Relaxed structures: ScGe2InTe5

Hydrostatic pressure was applied to ScGe2InTe5. The atoms and the lattice relaxed at each pressure.

ScGe2InTe5 (P3m1), at 1 GPa, relaxed in rev-vdW-DF2 (VASP):
{"group": "P3m1", "cell": {"a": 4.103, "c": 17.514}, "sites": [["Ge", "1b", "1/3", "2/3", 0.3329], ["Ge", "1b", "1/3", "2/3", 0.6649], ["In", "1c", "2/3", "1/3", 0.1148], ["Sc", "1a", 0, 0, 0.8899], ["Te", "1a", 0, 0, 0.2113], ["Te", "1a", 0, 0, 0.5798], ["Te", "1b", "1/3", "2/3", 0.9914], ["Te", "1c", "2/3", "1/3", 0.4186], ["Te", "1c", "2/3", "1/3", 0.7963]]}

ScGe2InTe5 (P3m1), at 2 GPa, relaxed in rev-vdW-DF2 (VASP):
{"group": "P3m1", "cell": {"a": 4.069, "c": 17.37}, "sites": [["Ge", "1b", "1/3", "2/3", 0.3332], ["Ge", "1b", "1/3", "2/3", 0.6648], ["In", "1c", "2/3", "1/3", 0.115], ["Sc", "1a", 0, 0, 0.8893], ["Te", "1a", 0, 0, 0.2135], ["Te", "1a", 0, 0, 0.5786], ["Te", "1b", "1/3", "2/3", 0.9913], ["Te", "1c", "2/3", "1/3", 0.4201], ["Te", "1c", "2/3", "1/3", 0.7943]]}

ScGe2InTe5 (P3m1), at 4 GPa, relaxed in rev-vdW-DF2 (VASP):
{"group": "P3m1", "cell": {"a": 4.016, "c": 17.151}, "sites": [["Ge", "1b", "1/3", "2/3", 0.3335], ["Ge", "1b", "1/3", "2/3", 0.6648], ["In", "1c", "2/3", "1/3", 0.1149], ["Sc", "1a", 0, 0, 0.8886], ["Te", "1a", 0, 0, 0.2161], ["Te", "1a", 0, 0, 0.577], ["Te", "1b", "1/3", "2/3", 0.9915], ["Te", "1c", "2/3", "1/3", 0.4221], ["Te", "1c", "2/3", "1/3", 0.7915]]}
